Relaxed structures: CsBrCl2

Biaxial strain was applied to CsBrCl2 in the (0001) plane. Positive strain is tensile. Indices refer to the conventional cell of the ordered crystal (P63/mmc). The atoms and the rest of the lattice relaxed, so that the only stress is the imposed one.

CsBrCl2 (P63/mmc), relaxed in vdW-DF (SIESTA):
{"group": "P6_3/mmc", "cell": {"a": 5.767, "c": 14.483}, "sites": [["Br", "2c", "1/3", "2/3", 0.25], ["Cl", "4f", "1/3", "2/3", 0.0783], ["Cs", "2a", 0, 0, 0]]}

CsBrCl2 (P63/mmc), +1% biaxial strain in the (0001) plane, relaxed in HSE06 (VASP):
{"group": "P6_3/mmc", "cell": {"a": 5.766, "c": 14.557}, "sites": [["Br", "2c", "1/3", "2/3", 0.25], ["Cl", "4f", "1/3", "2/3", 0.086], ["Cs", "2a", 0, 0, 0]]}

CsBrCl2 (P63/mmc), +1% biaxial strain in the (0001) plane, relaxed in PBEsol (VASP):
{"group": "P6_3/mmc", "cell": {"a": 5.701, "c": 14.092}, "sites": [["Br", "2c", "1/3", "2/3", 0.25], ["Cl", "4f", "1/3", "2/3", 0.08], ["Cs", "2a", 0, 0, 0]]}

CsBrCl2 (P63/mmc), +1% biaxial strain in the (0001) plane, relaxed in r2SCAN (VASP):
{"group": "P6_3/mmc", "cell": {"a": 5.805, "c": 14.075}, "sites": [["Br", "2c", "1/3", "2/3", 0.25], ["Cl", "4f", "1/3", "2/3", 0.0787], ["Cs", "2a", 0, 0, 0]]}

CsBrCl2 (P63/mmc), +1% biaxial strain in the (0001) plane, relaxed in vdW-DF (SIESTA):
{"group": "P6_3/mmc", "cell": {"a": 5.829, "c": 14.223}, "sites": [["Br", "2c", "1/3", "2/3", 0.25], ["Cl", "4f", "1/3", "2/3", 0.0751], ["Cs", "2a", 0, 0, 0]]}

CsBrCl2 (P63/mmc), +2% biaxial strain in the (0001) plane, relaxed in HSE06 (VASP):
{"group": "P6_3/mmc", "cell": {"a": 5.823, "c": 14.407}, "sites": [["Br", "2c", "1/3", "2/3", 0.25], ["Cl", "4f", "1/3", "2/3", 0.0843], ["Cs", "2a", 0, 0, 0]]}

CsBrCl2 (P63/mmc), +2% biaxial strain in the (0001) plane, relaxed in PBEsol (VASP):
{"group": "P6_3/mmc", "cell": {"a": 5.757, "c": 13.902}, "sites": [["Br", "2c", "1/3", "2/3", 0.25], ["Cl", "4f", "1/3", "2/3", 0.0776], ["Cs", "2a", 0, 0, 0]]}

CsBrCl2 (P63/mmc), +2% biaxial strain in the (0001) plane, relaxed in r2SCAN (VASP):
{"group": "P6_3/mmc", "cell": {"a": 5.862, "c": 13.882}, "sites": [["Br", "2c", "1/3", "2/3", 0.25], ["Cl", "4f", "1/3", "2/3", 0.0762], ["Cs", "2a", 0, 0, 0]]}

CsBrCl2 (P63/mmc), +2% biaxial strain in the (0001) plane, relaxed in vdW-DF (SIESTA):
{"group": "P6_3/mmc", "cell": {"a": 5.887, "c": 13.972}, "sites": [["Br", "2c", "1/3", "2/3", 0.25], ["Cl", "4f", "1/3", "2/3", 0.072], ["Cs", "2a", 0, 0, 0]]}

CsBrCl2 (P63/mmc), +3% biaxial strain in the (0001) plane, relaxed in HSE06 (VASP):
{"group": "P6_3/mmc", "cell": {"a": 5.88, "c": 14.254}, "sites": [["Br", "2c", "1/3", "2/3", 0.25], ["Cl", "4f", "1/3", "2/3", 0.0825], ["Cs", "2a", 0, 0, 0]]}

CsBrCl2 (P63/mmc), +3% biaxial strain in the (0001) plane, relaxed in PBEsol (VASP):
{"group": "P6_3/mmc", "cell": {"a": 5.813, "c": 13.752}, "sites": [["Br", "2c", "1/3", "2/3", 0.25], ["Cl", "4f", "1/3", "2/3", 0.0757], ["Cs", "2a", 0, 0, 0]]}

CsBrCl2 (P63/mmc), +3% biaxial strain in the (0001) plane, relaxed in r2SCAN (VASP):
{"group": "P6_3/mmc", "cell": {"a": 5.919, "c": 13.7}, "sites": [["Br", "2c", "1/3", "2/3", 0.25], ["Cl", "4f", "1/3", "2/3", 0.0739], ["Cs", "2a", 0, 0, 0]]}

CsBrCl2 (P63/mmc), +3% biaxial strain in the (0001) plane, relaxed in vdW-DF (SIESTA):
{"group": "P6_3/mmc", "cell": {"a": 5.945, "c": 13.699}, "sites": [["Br", "2c", "1/3", "2/3", 0.25], ["Cl", "4f", "1/3", "2/3", 0.0684], ["Cs", "2a", 0, 0, 0]]}

CsBrCl2 (P63/mmc), +3% biaxial strain in the (0001) plane, other dimensions held, relaxed in HSE06 (VASP):
{"group": "P6_3/mmc", "cell": {"a": 5.88, "c": 14.712}, "sites": [["Br", "2c", "1/3", "2/3", 0.25], ["Cl", "4f", "1/3", "2/3", 0.0874], ["Cs", "2a", 0, 0, 0]]}

CsBrCl2 (P63/mmc), +3% biaxial strain in the (0001) plane, other dimensions held, relaxed in PBEsol (VASP):
{"group": "P6_3/mmc", "cell": {"a": 5.813, "c": 14.266}, "sites": [["Br", "2c", "1/3", "2/3", 0.25], ["Cl", "4f", "1/3", "2/3", 0.0816], ["Cs", "2a", 0, 0, 0]]}

CsBrCl2 (P63/mmc), +3% biaxial strain in the (0001) plane, other dimensions held, relaxed in r2SCAN (VASP):
{"group": "P6_3/mmc", "cell": {"a": 5.919, "c": 14.283}, "sites": [["Br", "2c", "1/3", "2/3", 0.25], ["Cl", "4f", "1/3", "2/3", 0.0807], ["Cs", "2a", 0, 0, 0]]}

CsBrCl2 (P63/mmc), +3% biaxial strain in the (0001) plane, other dimensions held, relaxed in vdW-DF (SIESTA):
{"group": "P6_3/mmc", "cell": {"a": 5.945, "c": 14.463}, "sites": [["Br", "2c", "1/3", "2/3", 0.25], ["Cl", "4f", "1/3", "2/3", 0.0772], ["Cs", "2a", 0, 0, 0]]}
